Hexagonal TaCu2Al from first principles

This crystal was derived from TiCu2Al (P63/mmc) by replacing Ti by Ta.

The geometry is from r2SCAN (VASP, 500 eV cutoff) under symmetry constraints. Single-point runs followed with the hybrid HSE06 (VASP) and RPA@r2SCAN (VASP). Values from the machine-learned potential PET-OMat-S follow a separate relaxation.

Computing times, on virtual CPUs of a shared Intel Xeon server
Method | k-points | One run
r2SCAN (VASP) | 10×10×5 | not given
r2SCAN (GPAW) | 10×10×5 | 90 s on 6 CPUs
LAK (VASP) | 10×10×5 | not given
HSE06 (VASP) | 8×8×4 | not given
HSE03 (VASP) | 8×8×4 | not given
RPA@r2SCAN (VASP) | n/a | not given
PET-OMat-S | n/a | under 1 s on 1 CPU
One run is the wall time to compute the 8-atom cell from scratch, at fixed geometry with those k-points, plus any analysis of its bands, orbitals and charges, which differs between methods. HSE06 (VASP) takes its exact exchange from every second k-point along each axis. HSE03 (VASP) takes its exact exchange from every second k-point along each axis. The RPA's time for a cell covers about twenty starts of its program, on the primitive cell and several k-meshes, which count as one run.

The RPA's numerical error is about 5 meV per atom in a crystal with a clear gap and 15 in one without, or at times three times that, so it doesn't resolve smaller differences. HSE06 tends to make a metal's bands too wide and its moments too large, so a GGA is often nearer to measurement. The density of states is a broadened average over interpolated bands, and can be 20% or more from the value at the Fermi level itself.

data_TaCu2Al
_symmetry_space_group_name_H-M 'P63/mmc'
_symmetry_Int_Tables_number 194
_cell_length_a 4.078
_cell_length_b 4.078
_cell_length_c 7.817
_cell_angle_alpha 90
_cell_angle_beta 90
_cell_angle_gamma 120
loop_
_atom_site_label
_atom_site_fract_x
_atom_site_fract_y
_atom_site_fract_z
Al1 0 0 0
Ta1 0.3333 0.6667 0.25
Cu1 0.6667 0.3333 0.0926

Property | Method and value
Formation energy (eV/atom) | r2SCAN gives −0.054, RPA@r2SCAN gives −0.034, PET-OMat-S gives −0.027
Volume per atom (Å³) | r2SCAN gives 14.07, PET-OMat-S gives 14.37
Bulk modulus (GPa) | PET-OMat-S gives 160
Density of states at E_F (states/eV per atom) | r2SCAN gives 0.25, HSE06 gives 0.18

It has no band gap in r2SCAN, and the states at the Fermi level are mainly Ta d and Cu d. It has none in HSE06 or HSE03 either. The force field EAM disagrees on the bulk modulus, giving 94 GPa.

At 0 K, PET-OMat-S finds no imaginary vibration in a supercell of 32 atoms.